Zr2PbSiO8 (I-4)

Zr2PbSiO8 was built from Zr2GeSiO8 (I-4; itself made from ZrSiO4 by substitution) by replacing Ge by Pb.

We optimised the atoms and lattice with plane-wave PBE in GPAW, keeping the symmetry. We then ran the hybrid HSE06 (VASP) and r2SCAN (VASP) on the result. For comparison we relaxed it with the machine-learned potential MACE-MPA-0+D3(BJ).

Computing times, on virtual CPUs of a shared server
Method | k-points | One run
PBE (GPAW) | 6×6×6 | 4 min on 4 CPUs
r2SCAN (VASP) | 6×6×6 | not given
HSE06 (VASP) | 3×3×3 | not given
MACE-MPA-0+D3(BJ) | n/a | under 1 s on 1 CPU
One run is the wall time to compute the 12-atom cell from scratch, at fixed geometry with those k-points, plus any analysis of its bands, orbitals and charges, which differs between methods.

Spin-orbit coupling is left out of the properties listed below, though the crystal holds Pb.

data_Zr2PbSiO8
_symmetry_space_group_name_H-M 'I-4'
_symmetry_Int_Tables_number 82
_cell_length_a 5.033
_cell_length_b 5.033
_cell_length_c 10.73
_cell_angle_alpha 90
_cell_angle_beta 90
_cell_angle_gamma 90
loop_
_atom_site_label
_atom_site_fract_x
_atom_site_fract_y
_atom_site_fract_z
O1 0.3082 0.3183 0.1607
O2 0.2854 0.3063 0.4197
Si1 0 0 0
Pb1 0.5 0 0.25
Zr1 0 0 0.5
Zr2 0 0.5 0.25

Zr has 8 O at 2.04 to 2.52 Å; Si has 4 O at 1.69 Å; Pb has 8 O at 2.10 to 2.62 Å.

Band gap (eV): PBE gives 2.05, HSE06 gives 3.48, r2SCAN gives 2.44
Formation energy (eV/atom): PBE gives −2.531, MACE-MPA-0+D3(BJ) gives −2.756
Volume per atom (Å³): PBE gives 11.32, MACE-MPA-0+D3(BJ) gives 11.33
Harmonic-mean electron mass (m_e): PBE gives 0.842, r2SCAN gives 0.926

In PBE the gap is indirect; the valence edge is mainly O p; the conduction edge is mainly O p and Pb s.

At 0 K, MACE-MPA-0+D3(BJ) finds it unstable against strain.